Relaxed structures: ZnS

In ZnS, one S atom in 16 (site 1 of 2) was replaced by Br or Te. All runs used one cell of 32 atoms, in which the atoms and the lattice relaxed.

ZnS (P63mc), relaxed in r2SCAN+D3(BJ)-ATM+SOC (our DFT code):
{"group": "P6_3mc", "cell": {"a": 3.794, "c": 12.422}, "sites": [["S", "2a", 0, 0, 0.1872], ["S", "2b", "1/3", "2/3", 0.4376], ["Zn", "2a", 0, 0, 0.0001], ["Zn", "2b", "1/3", "2/3", 0.2501]]}

Br substituting for S (site 1 of 2) in ZnS (P63mc), 1 in 16, relaxed in PBEsol (our DFT code):
{"group": "P3m1", "cell": {"a": 7.647, "c": 12.484}, "sites": [["Br", "1a", 0, 0, 0.8125], ["S", "1a", 0, 0, 0.3118], ["S", "1b", "1/3", "2/3", 0.0627], ["S", "1c", "2/3", "1/3", 0.5606], ["S", "3d", 0.0004, 0.5002, 0.3119], ["S", "3d", 0.1674, 0.3348, 0.5595], ["S", "3d", 0.3377, 0.1688, 0.0639], ["S", "3d", 0.5024, 0.0047, 0.8146], ["Zn", "1a", 0, 0, 0.0243], ["Zn", "1a", 0, 0, 0.4993], ["Zn", "1b", "1/3", "2/3", 0.2507], ["Zn", "1c", "2/3", "1/3", 0.7467], ["Zn", "3d", 0.0017, 0.5008, 0.0023], ["Zn", "3d", 0.1866, 0.3732, 0.7418], ["Zn", "3d", 0.3345, 0.1672, 0.252], ["Zn", "3d", 0.5005, 0.0009, 0.4977]]}

Br substituting for S (site 1 of 2) in ZnS (P63mc), 1 in 16, relaxed in r2SCAN+D3(BJ)-ATM+SOC (our DFT code) (doubtful: this method may have relaxed the cell to another structure than the given one):
{"group": "P3m1", "cell": {"a": 7.629, "c": 12.557}, "sites": [["Br", "1a", 0, 0, 0.8095], ["S", "1a", 0, 0, 0.314], ["S", "1b", "1/3", "2/3", 0.0642], ["S", "1c", "2/3", "1/3", 0.5617], ["S", "3d", 0.167, 0.3339, 0.559], ["S", "3d", 0.3326, 0.1663, 0.0659], ["S", "3d", 0.5002, 0.0004, 0.3121], ["S", "3d", 0.5067, 0.0135, 0.8205], ["Zn", "1a", 0, 0, 0.0076], ["Zn", "1a", 0, 0, 0.501], ["Zn", "1b", "1/3", "2/3", 0.2507], ["Zn", "1c", "2/3", "1/3", 0.747], ["Zn", "3d", 0, 0.5, 0.4972], ["Zn", "3d", 0.2092, 0.4185, 0.7365], ["Zn", "3d", 0.3318, 0.1659, 0.2517], ["Zn", "3d", 0.5007, 0.0014, 0.0051]]}

Br substituting for S (site 1 of 2) in ZnS (P63mc), 1 in 16, relaxed in HSE06 (our DFT code):
{"group": "P3m1", "cell": {"a": 7.737, "c": 12.673}, "sites": [["Br", "1a", 0, 0, 0.8127], ["S", "1a", 0, 0, 0.3116], ["S", "1b", "1/3", "2/3", 0.0628], ["S", "1c", "2/3", "1/3", 0.5612], ["S", "3d", 0.0004, 0.5002, 0.3121], ["S", "3d", 0.1674, 0.3348, 0.5598], ["S", "3d", 0.337, 0.1685, 0.0643], ["S", "3d", 0.5023, 0.0045, 0.8148], ["Zn", "1a", 0, 0, 0.0238], ["Zn", "1a", 0, 0, 0.4991], ["Zn", "1b", "1/3", "2/3", 0.2505], ["Zn", "1c", "2/3", "1/3", 0.7471], ["Zn", "3d", 0.0013, 0.5006, 0.0023], ["Zn", "3d", 0.1883, 0.3766, 0.7408], ["Zn", "3d", 0.3347, 0.1673, 0.2519], ["Zn", "3d", 0.5005, 0.0009, 0.4977]]}

Br substituting for S (site 1 of 2) in ZnS (P63mc), 1 in 16, relaxed in LDA (CP2K):
{"group": "P3m1", "cell": {"a": 7.579, "c": 12.353}, "sites": [["Br", "1a", 0, 0, 0.8126], ["S", "1a", 0, 0, 0.3118], ["S", "1b", "1/3", "2/3", 0.0624], ["S", "1c", "2/3", "1/3", 0.5605], ["S", "3d", 0.0006, 0.5003, 0.3119], ["S", "3d", 0.1674, 0.3349, 0.5595], ["S", "3d", 0.3381, 0.1691, 0.0639], ["S", "3d", 0.5025, 0.005, 0.8146], ["Zn", "1a", 0, 0, 0.0241], ["Zn", "1a", 0, 0, 0.4994], ["Zn", "1b", "1/3", "2/3", 0.2506], ["Zn", "1c", "2/3", "1/3", 0.7467], ["Zn", "3d", 0.0016, 0.5008, 0.0023], ["Zn", "3d", 0.1861, 0.3722, 0.7422], ["Zn", "3d", 0.3348, 0.1674, 0.2521], ["Zn", "3d", 0.5005, 0.0009, 0.4977]]}

Te substituting for S (site 1 of 2) in ZnS (P63mc), 1 in 16, relaxed in r2SCAN (our DFT code):
{"group": "P3m1", "cell": {"a": 7.684, "c": 12.574}, "sites": [["S", "1a", 0, 0, 0.3134], ["S", "1b", "1/3", "2/3", 0.0619], ["S", "1c", "2/3", "1/3", 0.5608], ["S", "3d", 0.001, 0.5005, 0.3123], ["S", "3d", 0.1683, 0.3366, 0.5583], ["S", "3d", 0.339, 0.1695, 0.0667], ["S", "3d", 0.5007, 0.0014, 0.8126], ["Te", "1a", 0, 0, 0.8161], ["Zn", "1a", 0, 0, 0.0198], ["Zn", "1a", 0, 0, 0.5008], ["Zn", "1b", "1/3", "2/3", 0.2493], ["Zn", "1c", "2/3", "1/3", 0.7477], ["Zn", "3d", 0.0006, 0.5003, 0], ["Zn", "3d", 0.1778, 0.3556, 0.7436], ["Zn", "3d", 0.3353, 0.1676, 0.2525], ["Zn", "3d", 0.5003, 0.0006, 0.4975]]}

Te substituting for S (site 1 of 2) in ZnS (P63mc), 1 in 16, relaxed in PBEsol (our DFT code):
{"group": "P3m1", "cell": {"a": 7.635, "c": 12.495}, "sites": [["S", "1a", 0, 0, 0.3135], ["S", "1b", "1/3", "2/3", 0.0619], ["S", "1c", "2/3", "1/3", 0.5607], ["S", "3d", 0.0011, 0.5006, 0.3123], ["S", "3d", 0.1683, 0.3366, 0.5583], ["S", "3d", 0.3392, 0.1696, 0.0667], ["S", "3d", 0.5009, 0.0017, 0.8127], ["Te", "1a", 0, 0, 0.8163], ["Zn", "1a", 0, 0, 0.0202], ["Zn", "1a", 0, 0, 0.501], ["Zn", "1b", "1/3", "2/3", 0.2492], ["Zn", "1c", "2/3", "1/3", 0.7476], ["Zn", "3d", 0.0007, 0.5004, 0.9999], ["Zn", "3d", 0.178, 0.356, 0.7435], ["Zn", "3d", 0.3352, 0.1676, 0.2525], ["Zn", "3d", 0.5003, 0.0007, 0.4975]]}

Te substituting for S (site 1 of 2) in ZnS (P63mc), 1 in 16, relaxed in r2SCAN+D3(BJ)-ATM+SOC (our DFT code):
{"group": "P3m1", "cell": {"a": 7.654, "c": 12.527}, "sites": [["S", "1a", 0, 0, 0.3134], ["S", "1b", "1/3", "2/3", 0.0619], ["S", "1c", "2/3", "1/3", 0.5608], ["S", "3d", 0.0011, 0.5005, 0.3123], ["S", "3d", 0.1683, 0.3366, 0.5582], ["S", "3d", 0.3391, 0.1696, 0.0668], ["S", "3d", 0.5008, 0.0015, 0.8126], ["Te", "1a", 0, 0, 0.8162], ["Zn", "1a", 0, 0, 0.0201], ["Zn", "1a", 0, 0, 0.5008], ["Zn", "1b", "1/3", "2/3", 0.2492], ["Zn", "1c", "2/3", "1/3", 0.7477], ["Zn", "3d", 0.0006, 0.5003, 0], ["Zn", "3d", 0.1779, 0.3558, 0.7435], ["Zn", "3d", 0.3352, 0.1676, 0.2525], ["Zn", "3d", 0.5004, 0.0007, 0.4975]]}

Te substituting for S (site 1 of 2) in ZnS (P63mc), 1 in 16, relaxed in HSE06 (our DFT code):
{"group": "P3m1", "cell": {"a": 7.735, "c": 12.649}, "sites": [["S", "1a", 0, 0, 0.3133], ["S", "1b", "1/3", "2/3", 0.0619], ["S", "1c", "2/3", "1/3", 0.5606], ["S", "3d", 0.001, 0.5005, 0.3122], ["S", "3d", 0.1683, 0.3366, 0.5583], ["S", "3d", 0.3388, 0.1694, 0.0666], ["S", "3d", 0.5007, 0.0014, 0.8124], ["Te", "1a", 0, 0, 0.816], ["Zn", "1a", 0, 0, 0.0198], ["Zn", "1a", 0, 0, 0.501], ["Zn", "1b", "1/3", "2/3", 0.2494], ["Zn", "1c", "2/3", "1/3", 0.7476], ["Zn", "3d", 0.0007, 0.5004, 0.0002], ["Zn", "3d", 0.1776, 0.3553, 0.7438], ["Zn", "3d", 0.3352, 0.1676, 0.2524], ["Zn", "3d", 0.5003, 0.0006, 0.4976]]}

Te substituting for S (site 1 of 2) in ZnS (P63mc), 1 in 16, relaxed in LDA (CP2K):
{"group": "P3m1", "cell": {"a": 7.565, "c": 12.393}, "sites": [["S", "1a", 0, 0, 0.3136], ["S", "1b", "1/3", "2/3", 0.0619], ["S", "1c", "2/3", "1/3", 0.5607], ["S", "3d", 0.0012, 0.5006, 0.3123], ["S", "3d", 0.1683, 0.3366, 0.5582], ["S", "3d", 0.3393, 0.1697, 0.0668], ["S", "3d", 0.5009, 0.0018, 0.8128], ["Te", "1a", 0, 0, 0.8162], ["Zn", "1a", 0, 0, 0.0202], ["Zn", "1a", 0, 0, 0.5009], ["Zn", "1b", "1/3", "2/3", 0.2491], ["Zn", "1c", "2/3", "1/3", 0.7475], ["Zn", "3d", 0.0006, 0.5003, 0.9999], ["Zn", "3d", 0.1784, 0.3567, 0.7433], ["Zn", "3d", 0.3352, 0.1676, 0.2526], ["Zn", "3d", 0.5004, 0.0007, 0.4973]]}
